Relaxed structures: Ge3Si5

In Ge3Si5, one Si atom in 20 (site 4 of 5) was replaced by Al, Ga or Sb. All runs used one cell of 32 atoms, in which the atoms and the lattice relaxed.

Al substituting for Si (site 4 of 5) in Ge3Si5 (R3m), 1 in 20, relaxed in PBE (GPAW):
{"group": "R3m", "cell": {"a": 7.904, "c": 38.817}, "sites": [["Al", "3a", 0, 0, 0.3126], ["Ge", "3a", 0, 0, 0.0617], ["Ge", "3a", 0, 0, 0.5635], ["Ge", "3a", 0, 0, 0.8126], ["Ge", "9b", 0.0002, 0.5001, 0.0623], ["Ge", "9b", 0.0029, 0.5014, 0.5633], ["Ge", "9b", 0.1667, 0.3334, 0.146], ["Si", "3a", 0, 0, 0.1244], ["Si", "3a", 0, 0, 0.3749], ["Si", "3a", 0, 0, 0.6263], ["Si", "3a", 0, 0, 0.8744], ["Si", "9b", 0.0005, 0.5002, 0.8753], ["Si", "9b", 0.0005, 0.5002, 0.3736], ["Si", "9b", 0.0055, 0.5028, 0.6257], ["Si", "9b", 0.1674, 0.3347, 0.458], ["Si", "9b", 0.1678, 0.3355, 0.6456]]}

Al substituting for Si (site 4 of 5) in Ge3Si5 (R3m), 1 in 20, relaxed in LDA (CP2K):
{"group": "R3m", "cell": {"a": 7.734, "c": 37.997}, "sites": [["Al", "3a", 0, 0, 0.3128], ["Ge", "3a", 0, 0, 0.0619], ["Ge", "3a", 0, 0, 0.5632], ["Ge", "3a", 0, 0, 0.8127], ["Ge", "9b", 0.0028, 0.5014, 0.563], ["Ge", "9b", 0.1667, 0.3334, 0.3959], ["Ge", "9b", 0.1667, 0.3335, 0.1459], ["Si", "3a", 0, 0, 0.1246], ["Si", "3a", 0, 0, 0.3754], ["Si", "3a", 0, 0, 0.626], ["Si", "3a", 0, 0, 0.8743], ["Si", "9b", 0.0004, 0.5002, 0.8752], ["Si", "9b", 0.0005, 0.5003, 0.374], ["Si", "9b", 0.0055, 0.5027, 0.6252], ["Si", "9b", 0.1674, 0.3348, 0.4581], ["Si", "9b", 0.1677, 0.3353, 0.6457]]}

Ga substituting for Si (site 4 of 5) in Ge3Si5 (R3m), 1 in 20, relaxed in PBE (GPAW):
{"group": "R3m", "cell": {"a": 7.898, "c": 38.796}, "sites": [["Ga", "3a", 0, 0, 0.6874], ["Ge", "3a", 0, 0, 0.1874], ["Ge", "3a", 0, 0, 0.4366], ["Ge", "3a", 0, 0, 0.9383], ["Ge", "9b", 0.0001, 0.5, 0.1873], ["Ge", "9b", 0.1669, 0.3338, 0.2711], ["Ge", "9b", 0.168, 0.336, 0.7699], ["Si", "3a", 0, 0, 0.1255], ["Si", "3a", 0, 0, 0.3737], ["Si", "3a", 0, 0, 0.6254], ["Si", "3a", 0, 0, 0.8756], ["Si", "9b", 0.0012, 0.5006, 0.8754], ["Si", "9b", 0.0021, 0.5011, 0.6877], ["Si", "9b", 0.1669, 0.3338, 0.9598], ["Si", "9b", 0.1669, 0.3338, 0.458], ["Si", "9b", 0.1686, 0.3373, 0.7076]]}

Ga substituting for Si (site 4 of 5) in Ge3Si5 (R3m), 1 in 20, relaxed in LDA (CP2K):
{"group": "R3m", "cell": {"a": 7.723, "c": 37.946}, "sites": [["Ga", "3a", 0, 0, 0.3128], ["Ge", "3a", 0, 0, 0.0619], ["Ge", "3a", 0, 0, 0.5632], ["Ge", "3a", 0, 0, 0.8126], ["Ge", "9b", 0.0007, 0.5003, 0.0624], ["Ge", "9b", 0.0023, 0.5012, 0.5632], ["Ge", "9b", 0.1667, 0.3334, 0.146], ["Si", "3a", 0, 0, 0.1245], ["Si", "3a", 0, 0, 0.3745], ["Si", "3a", 0, 0, 0.626], ["Si", "3a", 0, 0, 0.8745], ["Si", "9b", 0.0005, 0.5003, 0.8752], ["Si", "9b", 0.0006, 0.5003, 0.3739], ["Si", "9b", 0.0015, 0.5008, 0.6255], ["Si", "9b", 0.1672, 0.3344, 0.4581], ["Si", "9b", 0.1678, 0.3355, 0.6456]]}

Sb substituting for Si (site 4 of 5) in Ge3Si5 (R3m), 1 in 20, relaxed in PBE (GPAW):
{"group": "R3m", "cell": {"a": 7.946, "c": 38.747}, "sites": [["Ge", "3a", 0, 0, 0.1879], ["Ge", "3a", 0, 0, 0.4369], ["Ge", "3a", 0, 0, 0.9378], ["Ge", "9b", 0, 0.5, 0.1875], ["Ge", "9b", 0.0044, 0.5022, 0.9376], ["Ge", "9b", 0.1677, 0.3354, 0.7715], ["Sb", "3a", 0, 0, 0.6883], ["Si", "3a", 0, 0, 0.1257], ["Si", "3a", 0, 0, 0.3738], ["Si", "3a", 0, 0, 0.6216], ["Si", "3a", 0, 0, 0.8749], ["Si", "9b", 0.0004, 0.5002, 0.8748], ["Si", "9b", 0.0011, 0.5006, 0.1247], ["Si", "9b", 0.0017, 0.5008, 0.6258], ["Si", "9b", 0.1676, 0.3353, 0.0203], ["Si", "9b", 0.1803, 0.3606, 0.7089]]}

Sb substituting for Si (site 4 of 5) in Ge3Si5 (R3m), 1 in 20, relaxed in LDA (CP2K):
{"group": "R3m", "cell": {"a": 7.774, "c": 37.858}, "sites": [["Ge", "3a", 0, 0, 0.0623], ["Ge", "3a", 0, 0, 0.5628], ["Ge", "3a", 0, 0, 0.8121], ["Ge", "9b", 0.0001, 0.5, 0.8125], ["Ge", "9b", 0.0019, 0.5009, 0.5617], ["Ge", "9b", 0.1688, 0.3376, 0.396], ["Sb", "3a", 0, 0, 0.3118], ["Si", "3a", 0, 0, 0.1251], ["Si", "3a", 0, 0, 0.3788], ["Si", "3a", 0, 0, 0.6257], ["Si", "3a", 0, 0, 0.8742], ["Si", "9b", 0.0027, 0.5013, 0.313], ["Si", "9b", 0.0267, 0.5133, 0.6241], ["Si", "9b", 0.167, 0.3339, 0.4586], ["Si", "9b", 0.1672, 0.3344, 0.2086], ["Si", "9b", 0.1675, 0.335, 0.7079]]}
